Relaxed structures: Mg3ZnO4

Hydrostatic pressure was applied to Mg3ZnO4. The atoms and the lattice relaxed at each pressure.

Mg3ZnO4 (R-3m), at 3 GPa, relaxed in PBEsol (VASP):
{"group": "R-3m", "cell": {"a": 2.974, "c": 29.054}, "sites": [["Mg", "3b", 0, 0, 0.5], ["Mg", "6c", 0, 0, 0.2497], ["O", "6c", 0, 0, 0.1252], ["O", "6c", 0, 0, 0.3765], ["Zn", "3a", 0, 0, 0]]}

Mg3ZnO4 (R-3m), at 6 GPa, relaxed in PBEsol (VASP):
{"group": "R-3m", "cell": {"a": 2.958, "c": 28.899}, "sites": [["Mg", "3b", 0, 0, 0.5], ["Mg", "6c", 0, 0, 0.2496], ["O", "6c", 0, 0, 0.1252], ["O", "6c", 0, 0, 0.3765], ["Zn", "3a", 0, 0, 0]]}

Mg3ZnO4 (R-3m), at 9 GPa, relaxed in PBEsol (VASP):
{"group": "R-3m", "cell": {"a": 2.944, "c": 28.755}, "sites": [["Mg", "3b", 0, 0, 0.5], ["Mg", "6c", 0, 0, 0.2496], ["O", "6c", 0, 0, 0.1252], ["O", "6c", 0, 0, 0.3766], ["Zn", "3a", 0, 0, 0]]}
